Relaxed structures: MgCd3SeTe3

A uniaxial stress strained MgCd3SeTe3 along [010]. Positive strain is tensile. Indices refer to the conventional cell of the ordered crystal (Pmm2). On the tetragonal axes of the simpler crystal in which Mg and Cd aren't told apart, [010] is of the type <100>. The atoms and the rest of the lattice relaxed, so that the only stress is the imposed one.

MgCd3SeTe3 (Pmm2), relaxed in optPBE-vdW (VASP):
{"group": "Pmm2", "cell": {"a": 4.598, "b": 4.611, "c": 12.891}, "sites": [["Cd", "1a", 0, 0, 0.5182], ["Cd", "1a", 0, 0, 0.9906], ["Cd", "1d", 0.5, 0.5, 0.2548], ["Mg", "1d", 0.5, 0.5, 0.7344], ["Se", "1b", 0, 0.5, 0.6337], ["Te", "1b", 0, 0.5, 0.1229], ["Te", "1c", 0.5, 0, 0.3868], ["Te", "1c", 0.5, 0, 0.8585]]}

MgCd3SeTe3 (Pmm2), -2% uniaxial strain along [010], relaxed in r2SCAN (our DFT code):
{"group": "Pmm2", "cell": {"a": 4.459, "b": 4.557, "c": 12.907}, "sites": [["Cd", "1a", 0, 0, 0.5183], ["Cd", "1a", 0, 0, 0.9928], ["Cd", "1d", 0.5, 0.5, 0.2559], ["Mg", "1d", 0.5, 0.5, 0.7351], ["Se", "1b", 0, 0.5, 0.6306], ["Te", "1b", 0, 0.5, 0.1226], ["Te", "1c", 0.5, 0, 0.3854], ["Te", "1c", 0.5, 0, 0.8593]]}

MgCd3SeTe3 (Pmm2), -2% uniaxial strain along [010], relaxed in PBEsol (our DFT code):
{"group": "Pmm2", "cell": {"a": 4.43, "b": 4.518, "c": 12.783}, "sites": [["Cd", "1a", 0, 0, 0.5171], ["Cd", "1a", 0, 0, 0.9938], ["Cd", "1d", 0.5, 0.5, 0.2558], ["Mg", "1d", 0.5, 0.5, 0.7351], ["Se", "1b", 0, 0.5, 0.6291], ["Te", "1b", 0, 0.5, 0.1231], ["Te", "1c", 0.5, 0, 0.3848], ["Te", "1c", 0.5, 0, 0.8611]]}

MgCd3SeTe3 (Pmm2), -2% uniaxial strain along [010], relaxed in optPBE-vdW (VASP):
{"group": "Pmm2", "cell": {"a": 4.507, "b": 4.611, "c": 13.073}, "sites": [["Cd", "1a", 0, 0, 0.5187], ["Cd", "1a", 0, 0, 0.992], ["Cd", "1d", 0.5, 0.5, 0.2558], ["Mg", "1d", 0.5, 0.5, 0.7357], ["Se", "1b", 0, 0.5, 0.6324], ["Te", "1b", 0, 0.5, 0.122], ["Te", "1c", 0.5, 0, 0.3855], ["Te", "1c", 0.5, 0, 0.858]]}

MgCd3SeTe3 (Pmm2), -1% uniaxial strain along [010], relaxed in r2SCAN (our DFT code):
{"group": "Pmm2", "cell": {"a": 4.505, "b": 4.557, "c": 12.819}, "sites": [["Cd", "1a", 0, 0, 0.518], ["Cd", "1a", 0, 0, 0.9921], ["Cd", "1d", 0.5, 0.5, 0.2555], ["Mg", "1d", 0.5, 0.5, 0.7345], ["Se", "1b", 0, 0.5, 0.6312], ["Te", "1b", 0, 0.5, 0.1231], ["Te", "1c", 0.5, 0, 0.3861], ["Te", "1c", 0.5, 0, 0.8596]]}

MgCd3SeTe3 (Pmm2), -1% uniaxial strain along [010], relaxed in PBEsol (our DFT code):
{"group": "Pmm2", "cell": {"a": 4.476, "b": 4.517, "c": 12.694}, "sites": [["Cd", "1a", 0, 0, 0.5169], ["Cd", "1a", 0, 0, 0.9931], ["Cd", "1d", 0.5, 0.5, 0.2553], ["Mg", "1d", 0.5, 0.5, 0.7344], ["Se", "1b", 0, 0.5, 0.6298], ["Te", "1b", 0, 0.5, 0.1236], ["Te", "1c", 0.5, 0, 0.3855], ["Te", "1c", 0.5, 0, 0.8614]]}

MgCd3SeTe3 (Pmm2), -1% uniaxial strain along [010], relaxed in optPBE-vdW (VASP):
{"group": "Pmm2", "cell": {"a": 4.552, "b": 4.611, "c": 12.983}, "sites": [["Cd", "1a", 0, 0, 0.5184], ["Cd", "1a", 0, 0, 0.9913], ["Cd", "1d", 0.5, 0.5, 0.2553], ["Mg", "1d", 0.5, 0.5, 0.7351], ["Se", "1b", 0, 0.5, 0.6331], ["Te", "1b", 0, 0.5, 0.1225], ["Te", "1c", 0.5, 0, 0.3861], ["Te", "1c", 0.5, 0, 0.8582]]}

MgCd3SeTe3 (Pmm2), +1% uniaxial strain along [010], relaxed in r2SCAN (our DFT code):
{"group": "Pmm2", "cell": {"a": 4.559, "b": 4.596, "c": 12.634}, "sites": [["Cd", "1a", 0, 0, 0.0093], ["Cd", "1a", 0, 0, 0.4824], ["Cd", "1d", 0.5, 0.5, 0.7454], ["Mg", "1d", 0.5, 0.5, 0.2669], ["Se", "1c", 0.5, 0, 0.3674], ["Te", "1b", 0, 0.5, 0.14], ["Te", "1b", 0, 0.5, 0.6125], ["Te", "1c", 0.5, 0, 0.876]]}

MgCd3SeTe3 (Pmm2), +1% uniaxial strain along [010], relaxed in PBEsol (our DFT code):
{"group": "Pmm2", "cell": {"a": 4.518, "b": 4.566, "c": 12.508}, "sites": [["Cd", "1a", 0, 0, 0.0084], ["Cd", "1a", 0, 0, 0.4836], ["Cd", "1d", 0.5, 0.5, 0.7456], ["Mg", "1d", 0.5, 0.5, 0.267], ["Se", "1c", 0.5, 0, 0.3687], ["Te", "1b", 0, 0.5, 0.1382], ["Te", "1b", 0, 0.5, 0.6131], ["Te", "1c", 0.5, 0, 0.8755]]}

MgCd3SeTe3 (Pmm2), +1% uniaxial strain along [010], relaxed in optPBE-vdW (VASP):
{"group": "Pmm2", "cell": {"a": 4.612, "b": 4.644, "c": 12.797}, "sites": [["Cd", "1a", 0, 0, 0.0101], ["Cd", "1a", 0, 0, 0.482], ["Cd", "1d", 0.5, 0.5, 0.7456], ["Mg", "1d", 0.5, 0.5, 0.2662], ["Se", "1c", 0.5, 0, 0.3656], ["Te", "1b", 0, 0.5, 0.1413], ["Te", "1b", 0, 0.5, 0.6125], ["Te", "1c", 0.5, 0, 0.8766]]}

MgCd3SeTe3 (Pmm2), +2% uniaxial strain along [010], relaxed in r2SCAN (our DFT code):
{"group": "Pmm2", "cell": {"a": 4.56, "b": 4.641, "c": 12.538}, "sites": [["Cd", "1a", 0, 0, 0.01], ["Cd", "1a", 0, 0, 0.4826], ["Cd", "1d", 0.5, 0.5, 0.7459], ["Mg", "1d", 0.5, 0.5, 0.2676], ["Se", "1c", 0.5, 0, 0.3667], ["Te", "1b", 0, 0.5, 0.1398], ["Te", "1b", 0, 0.5, 0.6118], ["Te", "1c", 0.5, 0, 0.8756]]}

MgCd3SeTe3 (Pmm2), +2% uniaxial strain along [010], relaxed in PBEsol (our DFT code):
{"group": "Pmm2", "cell": {"a": 4.519, "b": 4.611, "c": 12.411}, "sites": [["Cd", "1a", 0, 0, 0.0091], ["Cd", "1a", 0, 0, 0.4837], ["Cd", "1d", 0.5, 0.5, 0.7461], ["Mg", "1d", 0.5, 0.5, 0.2678], ["Se", "1c", 0.5, 0, 0.368], ["Te", "1b", 0, 0.5, 0.138], ["Te", "1b", 0, 0.5, 0.6123], ["Te", "1c", 0.5, 0, 0.875]]}

MgCd3SeTe3 (Pmm2), +2% uniaxial strain along [010], relaxed in optPBE-vdW (VASP):
{"group": "Pmm2", "cell": {"a": 4.613, "b": 4.69, "c": 12.701}, "sites": [["Cd", "1a", 0, 0, 0.0108], ["Cd", "1a", 0, 0, 0.4822], ["Cd", "1d", 0.5, 0.5, 0.7461], ["Mg", "1d", 0.5, 0.5, 0.2669], ["Se", "1c", 0.5, 0, 0.3649], ["Te", "1b", 0, 0.5, 0.1411], ["Te", "1b", 0, 0.5, 0.6118], ["Te", "1c", 0.5, 0, 0.8762]]}

MgCd3SeTe3 (Pmm2), +2% uniaxial strain along [010], other dimensions held, relaxed in r2SCAN (our DFT code):
{"group": "Pmm2", "cell": {"a": 4.558, "b": 4.641, "c": 12.729}, "sites": [["Cd", "1a", 0, 0, 0.0096], ["Cd", "1a", 0, 0, 0.4832], ["Cd", "1d", 0.5, 0.5, 0.746], ["Mg", "1d", 0.5, 0.5, 0.2671], ["Se", "1c", 0.5, 0, 0.3672], ["Te", "1b", 0, 0.5, 0.1392], ["Te", "1b", 0, 0.5, 0.6122], ["Te", "1c", 0.5, 0, 0.8755]]}

MgCd3SeTe3 (Pmm2), +2% uniaxial strain along [010], other dimensions held, relaxed in PBEsol (our DFT code):
{"group": "Pmm2", "cell": {"a": 4.517, "b": 4.611, "c": 12.602}, "sites": [["Cd", "1a", 0, 0, 0.0086], ["Cd", "1a", 0, 0, 0.4844], ["Cd", "1d", 0.5, 0.5, 0.7462], ["Mg", "1d", 0.5, 0.5, 0.2672], ["Se", "1c", 0.5, 0, 0.3686], ["Te", "1b", 0, 0.5, 0.1373], ["Te", "1b", 0, 0.5, 0.6128], ["Te", "1c", 0.5, 0, 0.8749]]}

MgCd3SeTe3 (Pmm2), +2% uniaxial strain along [010], other dimensions held, relaxed in optPBE-vdW (VASP):
{"group": "Pmm2", "cell": {"a": 4.612, "b": 4.69, "c": 12.89}, "sites": [["Cd", "1a", 0, 0, 0.0104], ["Cd", "1a", 0, 0, 0.4827], ["Cd", "1d", 0.5, 0.5, 0.7462], ["Mg", "1d", 0.5, 0.5, 0.2664], ["Se", "1c", 0.5, 0, 0.3654], ["Te", "1b", 0, 0.5, 0.1406], ["Te", "1b", 0, 0.5, 0.6122], ["Te", "1c", 0.5, 0, 0.8761]]}
